Crystal record: Na2ReCl6 (Fm-3m)

This crystal was derived from K2TaCl6 (Fm-3m) by replacing Ta by Re, then replacing K by Na.

Structure relaxed by PBEsol in the program VASP. Also run on that structure: the hybrid PBE0@PBE (GPAW). Relaxed separately: the machine-learned potential PET-OMat-S.

Computing times, on virtual CPUs of a shared server
Method | k-points | One run
PBEsol (VASP) | 5×5×5 | not given
r2SCAN (VASP) | 5×5×5 | not given
PBE0@PBE (GPAW) | 3×3×3 | 2.1 min on 4 CPUs
PET-OMat-S | n/a | under 1 s on 1 CPU
One run is the wall time to compute the 9-atom cell from scratch, at fixed geometry with those k-points, plus any analysis of its bands, orbitals and charges, which differs between methods.

A machine-learned potential finds that this structure, once disturbed, distorts and gains at least 76 meV per atom. The PBE0@PBE k-mesh misses a band edge, which was reached by a step of 0.17 eV along the PBEsol bands. Spin-orbit coupling is left out of the properties listed below, though the crystal holds Re. The spins were started parallel, and another order may lie lower.

The crystal is cubic (Fm-3m). Its primitive cell in JSON:
{"lattice_angstrom": [[3.3812, 4.7818, -3.3812], [3.3812, 4.7818, 3.3812], [6.7625, 0.0, 0.0]], "species": ["Cl", "Cl", "Cl", "Cl", "Cl", "Cl", "Na", "Na", "Re"], "fractional": [[0.7552, 0.2448, 0.7552], [0.7552, 0.7552, 0.2448], [0.2448, 0.7552, 0.7552], [0.2448, 0.7552, 0.2448], [0.7552, 0.2448, 0.2448], [0.2448, 0.2448, 0.7552], [0.75, 0.75, 0.75], [0.25, 0.25, 0.25], [0.0, 0.0, 0.0]]}

Method | Band gap (eV) | Formation energy (eV/atom) | Spin moment per atom (μB) | Volume per atom (Å³)
PBEsol | 0.61 | −1.121 | 0.33 | 24.30
PBE0@PBE | 3.19 | n/a | 0.33 | n/a
PET-OMat-S | n/a | −1.276 | n/a | 26.01

In PBEsol the valence edge is mainly Re d and Cl p; the conduction edge is mainly Re d.

At 0 K, PET-OMat-S finds it unstable, with imaginary vibration at the zone centre (down to 77i cm⁻¹).